Relaxed structures: Na2LiSb

In Na2LiSb, every Na atom was replaced by K, Rb or Cs. Each began in the structure of Na2LiSb, and the atoms and the lattice relaxed within its symmetry.

Na2LiSb (F-43m), relaxed in HSE06 (VASP):
{"group": "F-43m", "cell": {"a": 7.162}, "sites": [["Li", "4b", 0, 0, 0.5], ["Na", "4a", 0, 0, 0], ["Na", "4c", 0.25, 0.25, 0.25], ["Sb", "4d", 0.25, 0.25, 0.75]]}

Na2LiSb (F-43m), relaxed in PBEsol (VASP):
{"group": "F-43m", "cell": {"a": 7.143}, "sites": [["Li", "4b", 0, 0, 0.5], ["Na", "4a", 0, 0, 0], ["Na", "4c", 0.25, 0.25, 0.25], ["Sb", "4d", 0.25, 0.25, 0.75]]}

Na2LiSb (F-43m), relaxed in r2SCAN (VASP):
{"group": "F-43m", "cell": {"a": 7.161}, "sites": [["Li", "4b", 0, 0, 0.5], ["Na", "4a", 0, 0, 0], ["Na", "4c", 0.25, 0.25, 0.25], ["Sb", "4d", 0.25, 0.25, 0.75]]}

Na2LiSb (F-43m), relaxed in r2SCAN+D3(BJ) (GPAW):
{"group": "F-43m", "cell": {"a": 7.081}, "sites": [["Li", "4b", 0, 0, 0.5], ["Na", "4a", 0, 0, 0], ["Na", "4c", 0.25, 0.25, 0.25], ["Sb", "4d", 0.25, 0.25, 0.75]]}

Na2LiSb (F-43m), relaxed in vdW-DF-cx (SIESTA):
{"group": "F-43m", "cell": {"a": 7.214}, "sites": [["Li", "4b", 0, 0, 0.5], ["Na", "4a", 0, 0, 0], ["Na", "4c", 0.25, 0.25, 0.25], ["Sb", "4d", 0.25, 0.25, 0.75]]}

K2LiSb (F-43m), unstable to distortion according to a learned potential, relaxed in HSE06 (VASP):
{"group": "F-43m", "cell": {"a": 7.878}, "sites": [["K", "4a", 0, 0, 0], ["K", "4c", 0.25, 0.25, 0.25], ["Li", "4b", 0, 0, 0.5], ["Sb", "4d", 0.25, 0.25, 0.75]]}

K2LiSb (F-43m), unstable to distortion according to a learned potential, relaxed in r2SCAN (VASP):
{"group": "F-43m", "cell": {"a": 7.856}, "sites": [["K", "4a", 0, 0, 0], ["K", "4c", 0.25, 0.25, 0.25], ["Li", "4b", 0, 0, 0.5], ["Sb", "4d", 0.25, 0.25, 0.75]]}

K2LiSb (F-43m), unstable to distortion according to a learned potential, relaxed in r2SCAN+D3(BJ) (GPAW):
{"group": "F-43m", "cell": {"a": 7.761}, "sites": [["K", "4a", 0, 0, 0], ["K", "4c", 0.25, 0.25, 0.25], ["Li", "4b", 0, 0, 0.5], ["Sb", "4d", 0.25, 0.25, 0.75]]}

K2LiSb (F-43m), unstable to distortion according to a learned potential, relaxed in vdW-DF-cx (SIESTA):
{"group": "F-43m", "cell": {"a": 7.828}, "sites": [["K", "4a", 0, 0, 0], ["K", "4c", 0.25, 0.25, 0.25], ["Li", "4b", 0, 0, 0.5], ["Sb", "4d", 0.25, 0.25, 0.75]]}

Rb2LiSb (F-43m), unstable to distortion according to a learned potential, relaxed in HSE06 (VASP):
{"group": "F-43m", "cell": {"a": 8.19}, "sites": [["Li", "4b", 0, 0, 0.5], ["Rb", "4a", 0, 0, 0], ["Rb", "4c", 0.25, 0.25, 0.25], ["Sb", "4d", 0.25, 0.25, 0.75]]}

Rb2LiSb (F-43m), unstable to distortion according to a learned potential, relaxed in r2SCAN (VASP):
{"group": "F-43m", "cell": {"a": 8.185}, "sites": [["Li", "4b", 0, 0, 0.5], ["Rb", "4a", 0, 0, 0], ["Rb", "4c", 0.25, 0.25, 0.25], ["Sb", "4d", 0.25, 0.25, 0.75]]}

Rb2LiSb (F-43m), unstable to distortion according to a learned potential, relaxed in r2SCAN+D3(BJ) (GPAW):
{"group": "F-43m", "cell": {"a": 8.092}, "sites": [["Li", "4b", 0, 0, 0.5], ["Rb", "4a", 0, 0, 0], ["Rb", "4c", 0.25, 0.25, 0.25], ["Sb", "4d", 0.25, 0.25, 0.75]]}

Rb2LiSb (F-43m), unstable to distortion according to a learned potential, relaxed in vdW-DF-cx (SIESTA):
{"group": "F-43m", "cell": {"a": 8.105}, "sites": [["Li", "4b", 0, 0, 0.5], ["Rb", "4a", 0, 0, 0], ["Rb", "4c", 0.25, 0.25, 0.25], ["Sb", "4d", 0.25, 0.25, 0.75]]}

Cs2LiSb (F-43m), unstable to distortion according to a learned potential, relaxed in HSE06 (VASP):
{"group": "F-43m", "cell": {"a": 8.538}, "sites": [["Cs", "4a", 0, 0, 0], ["Cs", "4c", 0.25, 0.25, 0.25], ["Li", "4b", 0, 0, 0.5], ["Sb", "4d", 0.25, 0.25, 0.75]]}

Cs2LiSb (F-43m), unstable to distortion according to a learned potential, relaxed in PBEsol (VASP):
{"group": "F-43m", "cell": {"a": 8.375}, "sites": [["Cs", "4a", 0, 0, 0], ["Cs", "4c", 0.25, 0.25, 0.25], ["Li", "4b", 0, 0, 0.5], ["Sb", "4d", 0.25, 0.25, 0.75]]}

Cs2LiSb (F-43m), unstable to distortion according to a learned potential, relaxed in r2SCAN (VASP):
{"group": "F-43m", "cell": {"a": 8.558}, "sites": [["Cs", "4a", 0, 0, 0], ["Cs", "4c", 0.25, 0.25, 0.25], ["Li", "4b", 0, 0, 0.5], ["Sb", "4d", 0.25, 0.25, 0.75]]}

Cs2LiSb (F-43m), unstable to distortion according to a learned potential, relaxed in r2SCAN+D3(BJ) (GPAW):
{"group": "F-43m", "cell": {"a": 8.477}, "sites": [["Cs", "4a", 0, 0, 0], ["Cs", "4c", 0.25, 0.25, 0.25], ["Li", "4b", 0, 0, 0.5], ["Sb", "4d", 0.25, 0.25, 0.75]]}

Cs2LiSb (F-43m), unstable to distortion according to a learned potential, relaxed in vdW-DF-cx (SIESTA):
{"group": "F-43m", "cell": {"a": 8.378}, "sites": [["Cs", "4a", 0, 0, 0], ["Cs", "4c", 0.25, 0.25, 0.25], ["Li", "4b", 0, 0, 0.5], ["Sb", "4d", 0.25, 0.25, 0.75]]}
